Relaxed structures: KAuC2

Films of KAuC2 with (110) faces were cut to different thicknesses. Each has the bulk's composition, and bare surfaces. The in-plane lattice was held at the bulk's, and all atoms relaxed.

KAuC2 (P4/mmm), relaxed in HSE06 (our DFT code):
{"group": "P4/mmm", "cell": {"a": 4.323, "c": 5.205}, "sites": [["Au", "1d", 0.5, 0.5, 0.5], ["C", "2h", 0.5, 0.5, 0.1186], ["K", "1a", 0, 0, 0]]}

KAuC2 (P4/mmm), relaxed in BEEF-vdW (VASP):
{"group": "P4/mmm", "cell": {"a": 4.359, "c": 5.251}, "sites": [["Au", "1d", 0.5, 0.5, 0.5], ["C", "2h", 0.5, 0.5, 0.1186], ["K", "1a", 0, 0, 0]]}

The (110) surface of KAuC2 (P4/mmm), 6.0 Å film, relaxed in HSE06 (our DFT code):
8
Lattice="5.2049 0 0 0 6.1139 0 0 0 15.9888" pbc="T T F"
C 0.618 0 6.439
Au 2.602 0 6.448
C 4.587 0 6.439
K 0 3.057 6.565
K 0 0 9.424
C 0.618 3.057 9.55
Au 2.602 3.057 9.541
C 4.587 3.057 9.55

The (110) surface of KAuC2 (P4/mmm), 6.0 Å film, relaxed in PBEsol (our DFT code):
8
Lattice="5.1787 0 0 0 5.9776 0 0 0 15.9888" pbc="T T F"
C 0.624 0 6.509
Au 2.589 0 6.532
C 4.555 0 6.509
K 0 2.989 6.558
K 0 0 9.431
C 0.624 2.989 9.48
Au 2.589 2.989 9.457
C 4.555 2.989 9.48

The (110) surface of KAuC2 (P4/mmm), 6.0 Å film, relaxed in r2SCAN (our DFT code):
8
Lattice="5.1927 0 0 0 6.0137 0 0 0 15.9888" pbc="T T F"
C 0.62 0 6.514
Au 2.596 0 6.539
C 4.573 0 6.514
K 0 3.007 6.528
Au 2.596 3.007 9.45
K 0 0 9.46
C 0.62 3.007 9.475
C 4.573 3.007 9.475

The (110) surface of KAuC2 (P4/mmm), 6.0 Å film, relaxed in BEEF-vdW (VASP):
8
Lattice="5.2507 0 0 0 6.1644 0 0 0 15.9888" pbc="T T F"
C 0.623 0 6.409
Au 2.625 0 6.415
C 4.628 0 6.409
K 0 3.082 6.54
K 0 0 9.449
C 0.623 3.082 9.58
Au 2.625 3.082 9.574
C 4.628 3.082 9.58

The (110) surface of KAuC2 (P4/mmm), 9.0 Å film, relaxed in HSE06 (our DFT code):
12
Lattice="5.2049 0 0 0 6.1139 0 0 0 18.9776" pbc="T T F"
C 0.618 0 6.429
Au 2.602 0 6.437
C 4.587 0 6.429
K 0 3.057 6.495
K 0 0 9.489
C 0.617 3.057 9.489
Au 2.602 3.057 9.489
C 4.588 3.057 9.489
C 0.618 0 12.548
Au 2.602 0 12.541
C 4.587 0 12.548
K 0 3.057 12.483

The (110) surface of KAuC2 (P4/mmm), 9.0 Å film, relaxed in PBEsol (our DFT code):
12
Lattice="5.1787 0 0 0 5.9776 0 0 0 18.9776" pbc="T T F"
C 0.624 0 6.511
Au 2.589 0 6.531
C 4.555 0 6.511
K 0 2.989 6.547
K 0 0 9.489
C 0.623 2.989 9.489
Au 2.589 2.989 9.489
C 4.555 2.989 9.489
Au 2.589 0 12.446
K 0 2.989 12.43
C 0.624 0 12.467
C 4.555 0 12.467

The (110) surface of KAuC2 (P4/mmm), 9.0 Å film, relaxed in r2SCAN (our DFT code):
12
Lattice="5.1927 0 0 0 6.0137 0 0 0 18.9776" pbc="T T F"
C 0.62 0 6.498
Au 2.596 0 6.52
C 4.573 0 6.498
K 0 3.007 6.519
K 0 0 9.489
C 0.619 3.007 9.489
Au 2.596 3.007 9.489
C 4.573 3.007 9.489
C 0.62 0 12.48
Au 2.596 0 12.457
C 4.573 0 12.48
K 0 3.007 12.459

The (110) surface of KAuC2 (P4/mmm), 9.0 Å film, relaxed in BEEF-vdW (VASP):
12
Lattice="5.2507 0 0 0 6.1644 0 0 0 18.9776" pbc="T T F"
C 0.623 0 6.386
Au 2.625 0 6.393
C 4.628 0 6.386
K 0 3.082 6.448
K 0 0 9.489
C 0.623 3.082 9.489
Au 2.625 3.082 9.489
C 4.628 3.082 9.489
K 0 3.082 12.529
C 0.623 0 12.592
Au 2.625 0 12.585
C 4.628 0 12.592

The (110) surface of KAuC2 (P4/mmm), 12.0 Å film, relaxed in HSE06 (our DFT code):
16
Lattice="5.2049 0 0 0 6.1139 0 0 0 21.9664" pbc="T T F"
C 0.618 0 6.386
Au 2.602 0 6.393
C 4.587 0 6.386
K 0 3.057 6.473
K 0 0 9.429
C 0.617 3.057 9.47
Au 2.602 3.057 9.469
C 4.588 3.057 9.47
C 0.617 0 12.496
Au 2.602 0 12.497
C 4.588 0 12.496
K 0 3.057 12.537
K 0 0 15.493
C 0.618 3.057 15.581
Au 2.602 3.057 15.573
C 4.587 3.057 15.581

The (110) surface of KAuC2 (P4/mmm), 12.0 Å film, relaxed in PBEsol (our DFT code):
16
Lattice="5.1787 0 0 0 5.9776 0 0 0 21.9664" pbc="T T F"
C 0.624 0 6.509
Au 2.589 0 6.53
C 4.555 0 6.509
K 0 2.989 6.55
K 0 0 9.478
C 0.623 2.989 9.49
Au 2.589 2.989 9.487
C 4.555 2.989 9.49
C 0.623 0 12.477
Au 2.589 0 12.479
C 4.555 0 12.477
K 0 2.989 12.488
K 0 0 15.416
Au 2.589 2.989 15.437
C 0.624 2.989 15.458
C 4.555 2.989 15.458

The (110) surface of KAuC2 (P4/mmm), 12.0 Å film, relaxed in r2SCAN (our DFT code):
16
Lattice="5.1927 0 0 0 6.0137 0 0 0 21.9664" pbc="T T F"
C 0.62 0 6.491
Au 2.596 0 6.514
C 4.573 0 6.491
K 0 3.007 6.509
K 0 0 9.477
C 0.62 3.007 9.475
Au 2.596 3.007 9.473
C 4.573 3.007 9.475
C 0.62 0 12.491
Au 2.596 0 12.493
C 4.573 0 12.491
K 0 3.007 12.489
K 0 0 15.458
C 0.62 3.007 15.475
Au 2.596 3.007 15.452
C 4.573 3.007 15.475

The (110) surface of KAuC2 (P4/mmm), 12.0 Å film, relaxed in BEEF-vdW (VASP):
16
Lattice="5.2507 0 0 0 6.1644 0 0 0 21.9664" pbc="T T F"
C 0.623 0 6.325
Au 2.625 0 6.332
C 4.628 0 6.325
K 0 3.082 6.411
K 0 0 9.412
C 0.623 3.082 9.456
Au 2.625 3.082 9.457
C 4.628 3.082 9.456
C 0.623 0 12.51
Au 2.625 0 12.51
C 4.628 0 12.51
K 0 3.082 12.555
K 0 0 15.555
C 0.623 3.082 15.641
Au 2.625 3.082 15.634
C 4.628 3.082 15.641

The (110) surface of KAuC2 (P4/mmm), 14.9 Å film, relaxed in HSE06 (our DFT code):
20
Lattice="5.2049 0 0 0 6.1139 0 0 0 24.9552" pbc="T T F"
C 0.618 0 6.356
Au 2.602 0 6.363
C 4.587 0 6.356
K 0 3.057 6.434
K 0 0 9.404
C 0.617 3.057 9.428
Au 2.602 3.057 9.427
C 4.588 3.057 9.428
C 0.617 0 12.478
Au 2.602 0 12.478
C 4.587 0 12.478
K 0 3.057 12.478
C 0.617 3.057 15.527
Au 2.602 3.057 15.528
C 4.588 3.057 15.527
K 0 0 15.551
K 0 3.057 18.521
C 0.618 0 18.599
Au 2.602 0 18.592
C 4.587 0 18.599

The (110) surface of KAuC2 (P4/mmm), 14.9 Å film, relaxed in PBEsol (our DFT code):
20
Lattice="5.1787 0 0 0 5.9776 0 0 0 24.9552" pbc="T T F"
C 0.624 0 6.51
Au 2.589 0 6.531
C 4.555 0 6.51
K 0 2.989 6.549
K 0 0 9.481
C 0.623 2.989 9.488
Au 2.589 2.989 9.486
C 4.555 2.989 9.488
C 0.624 0 12.478
Au 2.589 0 12.478
C 4.555 0 12.478
K 0 2.989 12.478
K 0 0 15.474
C 0.623 2.989 15.467
Au 2.589 2.989 15.469
C 4.555 2.989 15.467
C 0.624 0 18.445
Au 2.589 0 18.424
C 4.555 0 18.445
K 0 2.989 18.406

The (110) surface of KAuC2 (P4/mmm), 14.9 Å film, relaxed in r2SCAN (our DFT code):
20
Lattice="5.1927 0 0 0 6.0137 0 0 0 24.9552" pbc="T T F"
C 0.62 0 6.481
Au 2.596 0 6.504
C 4.573 0 6.481
K 0 3.007 6.501
K 0 0 9.468
C 0.62 3.007 9.468
Au 2.596 3.007 9.466
C 4.573 3.007 9.468
C 0.62 0 12.478
Au 2.596 0 12.478
C 4.573 0 12.478
K 0 3.007 12.478
K 0 0 15.488
C 0.62 3.007 15.487
Au 2.596 3.007 15.489
C 4.573 3.007 15.487
C 0.62 0 18.474
Au 2.596 0 18.451
C 4.573 0 18.474
K 0 3.007 18.455

The (110) surface of KAuC2 (P4/mmm), 14.9 Å film, relaxed in BEEF-vdW (VASP):
20
Lattice="5.2507 0 0 0 6.1644 0 0 0 24.9552" pbc="T T F"
C 0.623 0 6.279
Au 2.625 0 6.286
C 4.628 0 6.279
K 0 3.082 6.353
K 0 0 9.371
C 0.623 3.082 9.396
Au 2.625 3.082 9.398
C 4.628 3.082 9.396
C 0.623 0 12.478
Au 2.625 0 12.478
C 4.628 0 12.478
K 0 3.082 12.478
K 0 0 15.584
C 0.623 3.082 15.559
Au 2.625 3.082 15.558
C 4.628 3.082 15.559
K 0 3.082 18.603
C 0.623 0 18.676
Au 2.625 0 18.669
C 4.628 0 18.676
